Relaxed structures: Ti4PdS8

One point defect at a time was put into Ti4PdS8: S vacancy (3-fold site); Pd-on-Ti antisite. The perfect cell has 26 atoms. Its lattice was held, and the atoms relaxed.

Ti4PdS8 (I-4m2), relaxed in PBEsol (our DFT code):
{"group": "I-4m2", "cell": {"a": 6.991, "c": 9.887}, "sites": [["Pd", "2a", 0, 0, 0], ["S", "8i", 0, 0.2432, 0.3785], ["S", "8i", 0, 0.2661, 0.8675], ["Ti", "8i", 0, 0.2444, 0.623]]}

Ti4PdS8 (I-4m2), relaxed in vdW-DF3-opt1 (Quantum ESPRESSO):
{"group": "I-4m2", "cell": {"a": 7.018, "c": 9.925}, "sites": [["Pd", "2a", 0, 0, 0], ["S", "8i", 0, 0.2436, 0.3783], ["S", "8i", 0, 0.267, 0.867], ["Ti", "8i", 0, 0.244, 0.6229]]}

Ti4PdS8 (I-4m2), relaxed in r2SCAN+SOC (our DFT code):
{"group": "I-4m2", "cell": {"a": 7.083, "c": 10.017}, "sites": [["Pd", "2a", 0, 0, 0], ["S", "8i", 0, 0.2398, 0.3804], ["S", "8i", 0, 0.2668, 0.8669], ["Ti", "8i", 0, 0.2451, 0.6235]]}

A neutral S vacancy (3-fold site) in Ti4PdS8 (I-4m2), 26-atom cell, relaxed in r2SCAN (our DFT code):
25
Lattice="0 5.008 -5.008 0 5.008 5.008 10.016 0 0" pbc="T T T"
Pd 9.988 4.992 -4.992
Ti 3.389 3.701 -3.701
S 3.936 6.084 -3.745
S 1.151 3.608 -3.608
S 3.681 3.627 -1.353
S 6.357 6.429 -1.421
S 1.378 1.285 -1.285
Ti 3.775 1.158 -1.158
S 6.252 1.164 -1.164
S 8.818 3.809 -1.203
S 1.223 6.169 -1.161
Ti 8.836 6.23 -1.222
Ti 1.217 3.735 -1.139
S 3.936 8.753 -1.076
Pd 4.959 5.133 -0.125
Ti 6.312 1.572 1.197
Ti 8.864 3.791 1.217
S 6.347 3.851 1.157
S 8.818 6.211 1.199
S 8.654 1.334 1.327
S 1.236 3.747 1.261
Ti 1.217 6.147 1.273
S 3.681 6.361 1.381
Ti 6.312 3.811 3.436
S 8.654 3.681 3.674

A neutral S vacancy (3-fold site) in Ti4PdS8 (I-4m2), 26-atom cell, relaxed in PBEsol (our DFT code):
25
Lattice="0 4.9437 -4.9437 0 4.9437 4.9437 9.8874 0 0" pbc="T T T"
Pd 0.001 4.921 -4.921
Ti 3.299 3.682 -3.682
S 3.872 6.038 -3.683
S 8.558 6.249 -3.635
S 1.073 3.524 -3.524
S 3.638 3.591 -1.358
S 6.27 6.345 -1.401
S 1.367 1.264 -1.264
S 8.558 8.579 -1.305
S 6.196 1.176 -1.176
S 8.691 3.738 -1.196
S 1.225 6.101 -1.157
Ti 8.723 6.138 -1.194
Ti 3.744 1.136 -1.136
Ti 1.208 3.69 -1.101
S 3.872 8.626 -1.094
Pd 4.875 5.078 -0.134
S 6.271 3.819 1.125
Ti 6.238 1.553 1.171
Ti 8.754 3.738 1.205
S 8.691 6.14 1.205
S 1.238 3.662 1.281
Ti 1.208 6.044 1.254
S 3.638 6.302 1.352
Ti 6.238 3.772 3.391

A neutral S vacancy (3-fold site) in Ti4PdS8 (I-4m2), 26-atom cell, relaxed in vdW-DF3-opt1 (Quantum ESPRESSO):
25
Lattice="0 4.9626 -4.9626 0 4.9626 4.9626 9.9252 0 0" pbc="T T T"
Pd 9.912 4.943 -4.943
Ti 3.337 3.69 -3.69
S 3.876 6.063 -3.696
S 8.579 6.278 -3.642
S 1.106 3.548 -3.548
S 3.65 3.598 -1.355
S 6.304 6.374 -1.411
S 1.368 1.273 -1.273
S 8.579 8.605 -1.316
S 6.212 1.185 -1.185
S 8.724 3.752 -1.203
S 1.236 6.127 -1.165
Ti 8.769 6.157 -1.194
Ti 3.749 1.141 -1.141
Ti 1.214 3.703 -1.109
S 3.876 8.659 -1.1
Pd 4.902 5.098 -0.135
S 6.299 3.825 1.138
Ti 6.251 1.552 1.173
Ti 8.791 3.752 1.21
S 8.724 6.166 1.211
S 1.248 3.68 1.283
Ti 1.214 6.072 1.259
S 3.65 6.318 1.365
Ti 6.251 3.789 3.411

A neutral S vacancy (3-fold site) in Ti4PdS8 (I-4m2), 26-atom cell, relaxed in r2SCAN+SOC (our DFT code):
25
Lattice="0 5.0087 -5.0087 0 5.0087 5.0087 10.0175 0 0" pbc="T T T"
Pd 9.99 4.993 -4.993
Ti 3.389 3.701 -3.701
S 3.937 6.085 -3.745
S 1.151 3.608 -3.608
S 3.681 3.627 -1.353
S 6.358 6.43 -1.422
S 1.377 1.285 -1.285
Ti 3.775 1.157 -1.157
S 6.251 1.165 -1.165
S 8.82 3.81 -1.203
S 1.224 6.17 -1.161
Ti 8.838 6.23 -1.222
Ti 1.218 3.736 -1.139
S 3.937 8.754 -1.076
Pd 4.959 5.135 -0.126
Ti 6.313 1.573 1.197
Ti 8.865 3.792 1.217
S 6.348 3.852 1.157
S 8.82 6.212 1.199
S 8.655 1.335 1.327
S 1.236 3.748 1.26
Ti 1.218 6.148 1.273
S 3.681 6.361 1.382
Ti 6.313 3.812 3.436
S 8.655 3.682 3.674

A neutral Pd-on-Ti antisite in Ti4PdS8 (I-4m2), 26-atom cell, relaxed in r2SCAN (our DFT code):
26
Lattice="0 5.008 -5.008 0 5.008 5.008 10.016 0 0" pbc="T T T"
Ti 3.782 3.832 -3.832
S 6.209 3.796 -3.796
Ti 6.232 6.212 -3.798
S 1.327 3.7 -3.7
S 3.835 6.202 -3.723
S 8.706 6.337 -3.667
S 1.41 1.367 -1.367
S 3.656 3.602 -1.335
S 6.335 6.306 -1.299
Ti 8.709 6.281 -1.273
S 8.706 8.675 -1.329
Pd 3.808 1.195 -1.195
S 6.29 1.171 -1.171
Ti 1.184 3.83 -1.244
S 8.806 3.794 -1.199
S 1.221 6.224 -1.216
S 3.835 8.731 -1.194
Ti 6.232 8.806 -1.204
Pd 0.037 0.066 -0.066
Pd 4.923 4.992 0.016
S 1.186 3.825 1.183
Ti 8.783 3.792 1.216
S 8.806 6.207 1.214
Ti 1.184 6.252 1.178
S 6.339 3.661 1.347
S 3.656 6.343 1.406

A neutral Pd-on-Ti antisite in Ti4PdS8 (I-4m2), 26-atom cell, relaxed in PBEsol (our DFT code):
26
Lattice="0 4.9437 -4.9437 0 4.9437 4.9437 9.8874 0 0" pbc="T T T"
Ti 3.743 3.809 -3.809
S 1.297 3.667 -3.667
S 6.137 3.732 -3.732
Ti 6.165 6.129 -3.741
S 3.775 6.151 -3.626
S 8.605 6.249 -3.63
S 1.445 1.362 -1.362
S 3.607 3.521 -1.325
S 6.235 6.207 -1.263
Ti 8.583 6.196 -1.252
S 8.605 8.574 -1.305
S 6.254 1.168 -1.168
S 8.662 3.729 -1.207
Ti 1.144 3.803 -1.232
S 1.224 6.17 -1.227
S 3.775 8.57 -1.207
Ti 6.165 8.685 -1.186
Pd 3.807 1.133 -1.133
Pd 0.06 0.088 -0.088
Pd 4.827 4.921 0.022
Ti 1.144 6.176 1.14
Ti 8.658 3.738 1.205
S 1.174 3.774 1.169
S 8.662 6.151 1.215
S 6.233 3.622 1.322
S 3.607 6.269 1.423

A neutral Pd-on-Ti antisite in Ti4PdS8 (I-4m2), 26-atom cell, relaxed in vdW-DF3-opt1 (Quantum ESPRESSO):
26
Lattice="0 4.9626 -4.9626 0 4.9626 4.9626 9.9252 0 0" pbc="T T T"
Ti 3.753 3.822 -3.822
Ti 6.176 6.154 -3.767
S 1.307 3.676 -3.676
S 6.16 3.749 -3.749
S 3.783 6.173 -3.627
S 8.63 6.277 -3.636
S 1.439 1.367 -1.367
S 3.619 3.542 -1.334
S 6.268 6.241 -1.278
Ti 8.619 6.216 -1.254
S 8.63 8.598 -1.315
S 6.292 1.179 -1.179
S 8.7 3.739 -1.211
Ti 1.152 3.815 -1.234
S 1.234 6.192 -1.229
S 3.783 8.59 -1.211
Ti 6.176 8.729 -1.191
Pd 3.821 1.139 -1.139
Pd 0.05 0.085 -0.085
Pd 4.853 4.945 0.018
Ti 1.152 6.196 1.148
S 1.186 3.783 1.179
Ti 8.697 3.754 1.209
S 8.7 6.174 1.224
S 6.265 3.632 1.33
S 3.619 6.297 1.42

A neutral Pd-on-Ti antisite in Ti4PdS8 (I-4m2), 26-atom cell, relaxed in r2SCAN+SOC (our DFT code):
26
Lattice="0 5.0087 -5.0087 0 5.0087 5.0087 10.0175 0 0" pbc="T T T"
Ti 3.785 3.831 -3.831
S 6.21 3.798 -3.798
Ti 6.234 6.213 -3.797
S 1.328 3.7 -3.7
S 3.837 6.202 -3.727
S 8.709 6.337 -3.667
S 1.409 1.368 -1.368
S 3.655 3.605 -1.335
S 6.335 6.307 -1.299
Ti 8.711 6.281 -1.272
S 8.709 8.676 -1.328
Pd 3.807 1.198 -1.198
S 6.29 1.171 -1.171
Ti 1.183 3.83 -1.244
S 8.807 3.795 -1.199
S 1.22 6.224 -1.215
S 3.837 8.736 -1.194
Ti 6.234 8.806 -1.204
Pd 0.039 0.065 -0.065
Pd 4.924 4.993 0.016
S 1.186 3.827 1.182
Ti 8.784 3.79 1.219
S 8.807 6.207 1.214
Ti 1.183 6.253 1.178
S 6.34 3.662 1.347
S 3.655 6.344 1.404
